Tetragonal Ho2MnRu4Ga9 from first principles

The starting structure is that of Sm2Ru5Ga9 (I4/mmm), with Sm replaced by Ho, and the Ru on one of its sites replaced by Mn.

Method
VASP relaxed the atoms and the lattice in PBE, with PBE PAW potentials (Mn_pv, Ga_d, Ru_pv, Ho_3), a 520 eV cutoff, Gaussian smearing of 0.1 eV and 5×5×5 k-points along the computed cell's own vectors. The spins are collinear and spin–orbit coupling is left out, so no moment has an orbital part. An atom's moment is the part within a sphere round it, so the atoms' moments needn't add up to the cell's. In a test, such moments on V to Ni lay typically 0.2 to 0.4 μB from measured ordered moments.

Computing times, on virtual CPUs of a shared server
Method | k-points | Work | Runs | Total CPU time
PBE (VASP) | 5×5×5 | 1 cell of 16 atoms, relaxed | 2 | 58 min
A total includes any relaxation, mostly from another method's geometry, and further runs for band edges, spin states, other properties or references, whose cells and meshes can differ.

The 4f electrons of Ho are frozen in the core, as in Ho³⁺, so no computed moment includes theirs. By Hund's rules the free ion has 10 μB, from spin and orbit together, and a crystal's field can lower that. The PBE formation energy is against the pure elements, each relaxed by the same method, and has no fitted corrections. In a test on known compounds, such values lay typically 0.05 eV per atom from measured enthalpies, and over 0.18 in one case of ten. It doesn't show whether the crystal is stable against other compounds.

Structure
The crystal is tetragonal (I4/mmm). Its 16-atom cell in POSCAR format:
Ho2MnRu4Ga9
1.0
-6.1864 0 0
0 6.1864 0
3.0932 -3.0932 -6.6767
Mn Ga Ru Ho
1 9 4 2
Direct
0 0 0
0.3576 0.3576 0.2948
0.0628 0.6424 0.7052
0.9372 0.9372 0.2948
0.9372 0.3576 0.2948
0.6424 0.6424 0.7052
0.0628 0.0628 0.7052
0.6424 0.0628 0.7052
0.5 0.5 0
0.3576 0.9372 0.2948
0.684 0.684 0.368
0.316 0.316 0.632
0.75 0.25 0.5
0.25 0.75 0.5
0.5 0 0
0 0.5 0

Spin moments in μB, without the 4f electrons of Ho, in the same order of atoms:
PBE: 1.99 −0.02 −0.02 −0.02 −0.02 −0.02 −0.02 −0.02 −0.01 −0.02 −0.23 −0.23 −0.25 −0.25 −0.08 −0.08

Results
Net spin moment of the 16-atom cell, without the 4f electrons of Ho: PBE gives 0.65 μB
Formation energy: PBE gives −0.421 eV/atom
Volume: PBE gives 15.97 Å³ per atom

In PBE the state given has parallel spins, and no gap or one of under 0.1 eV. Its spins started with sizes of 4 μB on Mn. The crystal was relaxed from a start with parallel spins. No other order was tried, so the true one is left open. The relaxation kept the symmetry of the atoms and their starting spins. Any distortions of under 0.02 Å were then averaged out.